Relaxed structures: ZnSnN2

Biaxial strain was applied to ZnSnN2 in the (001) plane. Positive strain is tensile. The atoms and the rest of the lattice relaxed, so that the only stress is the imposed one.

ZnSnN2 (I-42d), relaxed in r2SCAN+D3(BJ) (our DFT code):
{"group": "I-42d", "cell": {"a": 4.728, "c": 9.548}, "sites": [["N", "8d", 0.2462, 0.75, 0.125], ["Sn", "4b", 0, 0, 0.5], ["Zn", "4a", 0, 0, 0]]}

ZnSnN2 (I-42d), relaxed in M06-SX (VASP):
{"group": "I-42d", "cell": {"a": 4.728, "c": 9.549}, "sites": [["N", "8d", 0.2486, 0.75, 0.625], ["Sn", "4b", 0, 0, 0.5], ["Zn", "4a", 0, 0, 0]]}

ZnSnN2 (I-42d), relaxed in AM05 (SIESTA):
{"group": "I-42d", "cell": {"a": 4.764, "c": 9.614}, "sites": [["N", "8d", 0.242, 0.75, 0.125], ["Sn", "4b", 0, 0, 0.5], ["Zn", "4a", 0, 0, 0]]}

ZnSnN2 (I-42d), -1% biaxial strain in the (001) plane, relaxed in HSE06 (our DFT code):
{"group": "I-42d", "cell": {"a": 4.701, "c": 9.667}, "sites": [["N", "8d", 0.2497, 0.75, 0.125], ["Sn", "4b", 0, 0, 0.5], ["Zn", "4a", 0, 0, 0]]}

ZnSnN2 (I-42d), -1% biaxial strain in the (001) plane, relaxed in PBEsol (our DFT code):
{"group": "I-42d", "cell": {"a": 4.686, "c": 9.677}, "sites": [["N", "8d", 0.2435, 0.75, 0.125], ["Sn", "4b", 0, 0, 0.5], ["Zn", "4a", 0, 0, 0]]}

ZnSnN2 (I-42d), -1% biaxial strain in the (001) plane, relaxed in r2SCAN (our DFT code):
{"group": "I-42d", "cell": {"a": 4.698, "c": 9.687}, "sites": [["N", "8d", 0.2461, 0.75, 0.125], ["Sn", "4b", 0, 0, 0.5], ["Zn", "4a", 0, 0, 0]]}

ZnSnN2 (I-42d), -1% biaxial strain in the (001) plane, relaxed in r2SCAN+D3(BJ) (our DFT code):
{"group": "I-42d", "cell": {"a": 4.68, "c": 9.661}, "sites": [["N", "8d", 0.2456, 0.75, 0.125], ["Sn", "4b", 0, 0, 0.5], ["Zn", "4a", 0, 0, 0]]}

ZnSnN2 (I-42d), -1% biaxial strain in the (001) plane, relaxed in M06-SX (VASP):
{"group": "I-42d", "cell": {"a": 4.681, "c": 9.664}, "sites": [["N", "8d", 0.2493, 0.75, 0.625], ["Sn", "4b", 0, 0, 0.5], ["Zn", "4a", 0, 0, 0]]}

ZnSnN2 (I-42d), -0.5% biaxial strain in the (001) plane, relaxed in HSE06 (our DFT code):
{"group": "I-42d", "cell": {"a": 4.725, "c": 9.613}, "sites": [["N", "8d", 0.2499, 0.75, 0.625], ["Sn", "4b", 0, 0, 0.5], ["Zn", "4a", 0, 0, 0]]}

ZnSnN2 (I-42d), -0.5% biaxial strain in the (001) plane, relaxed in PBEsol (our DFT code):
{"group": "I-42d", "cell": {"a": 4.71, "c": 9.621}, "sites": [["N", "8d", 0.2439, 0.75, 0.125], ["Sn", "4b", 0, 0, 0.5], ["Zn", "4a", 0, 0, 0]]}

ZnSnN2 (I-42d), -0.5% biaxial strain in the (001) plane, relaxed in r2SCAN (our DFT code):
{"group": "I-42d", "cell": {"a": 4.722, "c": 9.631}, "sites": [["N", "8d", 0.2465, 0.75, 0.125], ["Sn", "4b", 0, 0, 0.5], ["Zn", "4a", 0, 0, 0]]}

ZnSnN2 (I-42d), -0.5% biaxial strain in the (001) plane, relaxed in r2SCAN+D3(BJ) (our DFT code):
{"group": "I-42d", "cell": {"a": 4.704, "c": 9.605}, "sites": [["N", "8d", 0.2459, 0.75, 0.125], ["Sn", "4b", 0, 0, 0.5], ["Zn", "4a", 0, 0, 0]]}

ZnSnN2 (I-42d), -0.5% biaxial strain in the (001) plane, relaxed in M06-SX (VASP):
{"group": "I-42d", "cell": {"a": 4.705, "c": 9.607}, "sites": [["N", "8d", 0.2489, 0.75, 0.625], ["Sn", "4b", 0, 0, 0.5], ["Zn", "4a", 0, 0, 0]]}

ZnSnN2 (I-42d), +0.5% biaxial strain in the (001) plane, relaxed in HSE06 (our DFT code):
{"group": "I-42d", "cell": {"a": 4.773, "c": 9.502}, "sites": [["N", "8d", 0.2492, 0.75, 0.625], ["Sn", "4b", 0, 0, 0.5], ["Zn", "4a", 0, 0, 0]]}

ZnSnN2 (I-42d), +0.5% biaxial strain in the (001) plane, relaxed in PBEsol (our DFT code):
{"group": "I-42d", "cell": {"a": 4.757, "c": 9.507}, "sites": [["N", "8d", 0.2445, 0.75, 0.125], ["Sn", "4b", 0, 0, 0.5], ["Zn", "4a", 0, 0, 0]]}

ZnSnN2 (I-42d), +0.5% biaxial strain in the (001) plane, relaxed in r2SCAN (our DFT code):
{"group": "I-42d", "cell": {"a": 4.769, "c": 9.519}, "sites": [["N", "8d", 0.2471, 0.75, 0.125], ["Sn", "4b", 0, 0, 0.5], ["Zn", "4a", 0, 0, 0]]}

ZnSnN2 (I-42d), +0.5% biaxial strain in the (001) plane, relaxed in r2SCAN+D3(BJ) (our DFT code):
{"group": "I-42d", "cell": {"a": 4.751, "c": 9.491}, "sites": [["N", "8d", 0.2466, 0.75, 0.125], ["Sn", "4b", 0, 0, 0.5], ["Zn", "4a", 0, 0, 0]]}

ZnSnN2 (I-42d), +0.5% biaxial strain in the (001) plane, relaxed in M06-SX (VASP):
{"group": "I-42d", "cell": {"a": 4.752, "c": 9.498}, "sites": [["N", "8d", 0.2482, 0.75, 0.625], ["Sn", "4b", 0, 0, 0.5], ["Zn", "4a", 0, 0, 0]]}

ZnSnN2 (I-42d), +1% biaxial strain in the (001) plane, relaxed in HSE06 (our DFT code):
{"group": "I-42d", "cell": {"a": 4.796, "c": 9.445}, "sites": [["N", "8d", 0.2489, 0.75, 0.625], ["Sn", "4b", 0, 0, 0.5], ["Zn", "4a", 0, 0, 0]]}

ZnSnN2 (I-42d), +1% biaxial strain in the (001) plane, relaxed in PBEsol (our DFT code):
{"group": "I-42d", "cell": {"a": 4.781, "c": 9.448}, "sites": [["N", "8d", 0.2448, 0.75, 0.125], ["Sn", "4b", 0, 0, 0.5], ["Zn", "4a", 0, 0, 0]]}

ZnSnN2 (I-42d), +1% biaxial strain in the (001) plane, relaxed in r2SCAN (our DFT code):
{"group": "I-42d", "cell": {"a": 4.793, "c": 9.461}, "sites": [["N", "8d", 0.2475, 0.75, 0.125], ["Sn", "4b", 0, 0, 0.5], ["Zn", "4a", 0, 0, 0]]}

ZnSnN2 (I-42d), +1% biaxial strain in the (001) plane, relaxed in r2SCAN+D3(BJ) (our DFT code):
{"group": "I-42d", "cell": {"a": 4.775, "c": 9.432}, "sites": [["N", "8d", 0.2469, 0.75, 0.125], ["Sn", "4b", 0, 0, 0.5], ["Zn", "4a", 0, 0, 0]]}

ZnSnN2 (I-42d), +1% biaxial strain in the (001) plane, relaxed in M06-SX (VASP):
{"group": "I-42d", "cell": {"a": 4.775, "c": 9.429}, "sites": [["N", "8d", 0.248, 0.75, 0.625], ["Sn", "4b", 0, 0, 0.5], ["Zn", "4a", 0, 0, 0]]}

ZnSnN2 (I-42d), +1% biaxial strain in the (001) plane, relaxed in AM05 (SIESTA):
{"group": "I-42d", "cell": {"a": 4.811, "c": 9.5}, "sites": [["N", "8d", 0.2427, 0.75, 0.125], ["Sn", "4b", 0, 0, 0.5], ["Zn", "4a", 0, 0, 0]]}

ZnSnN2 (I-42d), +1% biaxial strain in the (001) plane, other dimensions held, relaxed in HSE06 (our DFT code):
{"group": "I-42d", "cell": {"a": 4.796, "c": 9.558}, "sites": [["N", "8d", 0.2482, 0.75, 0.625], ["Sn", "4b", 0, 0, 0.5], ["Zn", "4a", 0, 0, 0]]}

ZnSnN2 (I-42d), +1% biaxial strain in the (001) plane, other dimensions held, relaxed in PBEsol (our DFT code):
{"group": "I-42d", "cell": {"a": 4.781, "c": 9.564}, "sites": [["N", "8d", 0.2453, 0.75, 0.125], ["Sn", "4b", 0, 0, 0.5], ["Zn", "4a", 0, 0, 0]]}

ZnSnN2 (I-42d), +1% biaxial strain in the (001) plane, other dimensions held, relaxed in r2SCAN (our DFT code):
{"group": "I-42d", "cell": {"a": 4.793, "c": 9.575}, "sites": [["N", "8d", 0.248, 0.75, 0.125], ["Sn", "4b", 0, 0, 0.5], ["Zn", "4a", 0, 0, 0]]}

ZnSnN2 (I-42d), +1% biaxial strain in the (001) plane, other dimensions held, relaxed in r2SCAN+D3(BJ) (our DFT code):
{"group": "I-42d", "cell": {"a": 4.775, "c": 9.548}, "sites": [["N", "8d", 0.2474, 0.75, 0.125], ["Sn", "4b", 0, 0, 0.5], ["Zn", "4a", 0, 0, 0]]}

ZnSnN2 (I-42d), +1% biaxial strain in the (001) plane, other dimensions held, relaxed in M06-SX (VASP):
{"group": "I-42d", "cell": {"a": 4.775, "c": 9.549}, "sites": [["N", "8d", 0.2474, 0.75, 0.625], ["Sn", "4b", 0, 0, 0.5], ["Zn", "4a", 0, 0, 0]]}
